Pd2CuIn (I4/mmm)

The starting structure is a calculated one from the Open Quantum Materials Database.

The geometry is from r2SCAN (500 eV cutoff) under symmetry constraints. Values from the hybrid HSE06 follow a separate relaxation.

Computing times, on virtual CPUs of a shared AMD EPYC server
Method | k-points | One run
r2SCAN | 12×12×12 | 64 s on 1 CPU
r2SCAN+rVV10 | 12×12×12 | 89 s on 1 CPU
HSE12 | 10×10×10 | 44 s on 8 CPUs
HSE06 | 10×10×10 | 34 s on 8 CPUs
PBEsol+DMFT (w2dynamics) | 16×16×16 | not given
One run is the wall time to compute the 4-atom cell from scratch, at fixed geometry with those k-points, plus any analysis of its bands, orbitals and charges, which differs between methods. DMFT's k-points and times are for primitive cells, which can have fewer atoms, and one run covers its bands and all the iterations of its loop.

The plasma energy is the unscreened one, from the bands' slopes on the Fermi surface, which was sampled on a fine grid of its own, and not on the k-mesh. It is not the plasmon's energy, which is shifted by transitions between bands. Among metals that have been measured, Drude fits to optical data mostly come within 10% of such values for simple and noble metals. They are up to about 40% lower for transition metals and their compounds, and lower still for strongly correlated ones. The mean over directions is a root mean square. The resistivity is only the part that phonons cause in a perfect, ordered crystal, by the Boltzmann equation with harmonic phonons and no thermal expansion. In tests, half of 74 compounds measured 1.1 to 2 times r2SCAN's value, or 1.2 to 2.1 times PBEsol's, in part from their defects. A quarter measured more, carbides often several times as much, and a few about a third less than was computed. The mean over directions is the inverse of the mean conductivity, and is near a polycrystal's value. HSE06 tends to make a metal's bands too wide and its moments too large, so a GGA is often nearer to measurement.

{"space_group": "I4/mmm (No. 139)", "abc_angstrom": [4.095, 4.095, 7.263], "angles": [90, 90, 90], "sites": [["Cu", "2a", 0, 0, 0], ["Pd", "4d", 0, 0.5, 0.25], ["In", "2b", 0, 0, 0.5]]}

At 0 K, r2SCAN finds no imaginary vibration in a supercell of 500 atoms.

Property | r2SCAN | HSE06
Formation energy (eV/atom) | −0.447 | −0.591
Volume per atom (Å³) | 15.22 | 15.38
Resistivity from phonons at 300 K (mean over directions), in μΩ cm | 3.59 | n/a
Drude plasma energy (mean over directions), in eV | 7.05 | n/a

It has no band gap in r2SCAN. It has none in HSE12 or HSE06 either. Dynamical mean-field theory (PBEsol+DMFT in w2dynamics; U = 5.1 eV and J = 0.7 eV on Pd d) describes the paramagnet at 600 K. Such results depend on U and J. The paramagnet is a Fermi liquid. It has a mass enhancement of 1.0 and no large unscreened d moment.